Relaxed structures: Li2SrI4

In Li2SrI4, every Li atom was replaced by Na, K or Ag. Each began in the structure of Li2SrI4, and the atoms and the lattice relaxed within its symmetry.

Li2SrI4 (C2/m), relaxed in r2SCAN (our DFT code):
{"group": "C2/m", "cell": {"a": 15.112, "b": 4.802, "c": 7.834, "beta": 102.82}, "sites": [["I", "4i", 0.1261, 0.5, 0.898], ["I", "4i", 0.1318, 0, 0.4023], ["Li", "4i", 0.1795, 0.5, 0.5867], ["Sr", "2a", 0, 0, 0]]}

Na2SrI4 (C2/m), relaxed in PBEsol (our DFT code):
{"group": "C2/m", "cell": {"a": 16.468, "b": 4.671, "c": 7.858, "beta": 114.83}, "sites": [["I", "4i", 0.1197, 0, 0.4436], ["I", "4i", 0.138, 0.5, 0.9909], ["Na", "4i", 0.2253, 0.5, 0.6951], ["Sr", "2a", 0, 0, 0]]}

Na2SrI4 (C2/m), relaxed in LDA (VASP):
{"group": "C2/m", "cell": {"a": 16.219, "b": 4.573, "c": 7.602, "beta": 114.5}, "sites": [["I", "4i", 0.1188, 0, 0.4529], ["I", "4i", 0.1392, 0.5, 0.99], ["Na", "4i", 0.2296, 0.5, 0.698], ["Sr", "2a", 0, 0, 0]]}

Na2SrI4 (C2/m), relaxed in MS1 (VASP):
{"group": "C2/m", "cell": {"a": 16.791, "b": 4.817, "c": 7.993, "beta": 114.21}, "sites": [["I", "4i", 0.1238, 0, 0.4416], ["I", "4i", 0.1348, 0.5, 0.982], ["Na", "4i", 0.22, 0.5, 0.688], ["Sr", "2a", 0, 0, 0]]}

K2SrI4 (C2/m), relaxed in PBEsol (our DFT code):
{"group": "C2/m", "cell": {"a": 15.76, "b": 4.815, "c": 9.232, "beta": 116.81}, "sites": [["I", "4i", 0.0998, 0, 0.3868], ["I", "4i", 0.1474, 0.5, 0.0243], ["K", "4i", 0.1919, 0.5, 0.6787], ["Sr", "2a", 0, 0, 0]]}

K2SrI4 (C2/m), relaxed in MS1 (VASP):
{"group": "C2/m", "cell": {"a": 16.962, "b": 4.948, "c": 9.244, "beta": 117.13}, "sites": [["I", "4i", 0.107, 0, 0.3946], ["I", "4i", 0.1378, 0.5, 0.0089], ["K", "4i", 0.2029, 0.5, 0.6867], ["Sr", "2a", 0, 0, 0]]}

Ag2SrI4 (C2/m), relaxed in PBEsol (our DFT code) (doubtful: two programs disagree under PBEsol):
{"group": "C2/m", "cell": {"a": 14.773, "b": 4.756, "c": 7.733, "beta": 101.99}, "sites": [["Ag", "4i", 0.1797, 0.5, 0.5955], ["I", "4i", 0.1254, 0, 0.4051], ["I", "4i", 0.134, 0.5, 0.9222], ["Sr", "2a", 0, 0, 0]]}

Ag2SrI4 (C2/m), relaxed in LDA (VASP):
{"group": "C2/m", "cell": {"a": 14.786, "b": 4.53, "c": 7.47, "beta": 96.92}, "sites": [["Ag", "4i", 0.1989, 0.5, 0.5687], ["I", "4i", 0.1127, 0, 0.4024], ["I", "4i", 0.1388, 0.5, 0.907], ["Sr", "2a", 0, 0, 0]]}

Ag2SrI4 (C2/m), relaxed in MS1 (VASP):
{"group": "C2/m", "cell": {"a": 15.275, "b": 4.864, "c": 7.994, "beta": 101.91}, "sites": [["Ag", "4i", 0.172, 0.5, 0.5816], ["I", "4i", 0.126, 0.5, 0.9006], ["I", "4i", 0.1309, 0, 0.3955], ["Sr", "2a", 0, 0, 0]]}
